Relaxed structures: Ta2W

A uniaxial stress strained Ta2W along [100]. Positive strain is tensile. The atoms and the rest of the lattice relaxed, so that the only stress is the imposed one.

Ta2W (Fmmm), -0.75% uniaxial strain along [100], relaxed in PBEsol (Quantum ESPRESSO):
{"group": "Fmmm", "cell": {"a": 3.197, "b": 4.626, "c": 13.67}, "sites": [["Ta", "8i", 0, 0, 0.3365], ["W", "4a", 0, 0, 0]]}

Ta2W (Fmmm), +0.75% uniaxial strain along [100], relaxed in PBEsol (Quantum ESPRESSO):
{"group": "Fmmm", "cell": {"a": 3.245, "b": 4.602, "c": 13.592}, "sites": [["Ta", "8i", 0, 0, 0.3364], ["W", "4a", 0, 0, 0]]}

Ta2W (Fmmm), +1.5% uniaxial strain along [100], relaxed in PBEsol (Quantum ESPRESSO):
{"group": "Fmmm", "cell": {"a": 3.27, "b": 4.592, "c": 13.554}, "sites": [["Ta", "8i", 0, 0, 0.3364], ["W", "4a", 0, 0, 0]]}

Ta2W (Fmmm), +1.5% uniaxial strain along [100], other dimensions held, relaxed in PBEsol (Quantum ESPRESSO):
{"group": "Fmmm", "cell": {"a": 3.27, "b": 4.614, "c": 13.631}, "sites": [["Ta", "8i", 0, 0, 0.3365], ["W", "4a", 0, 0, 0]]}
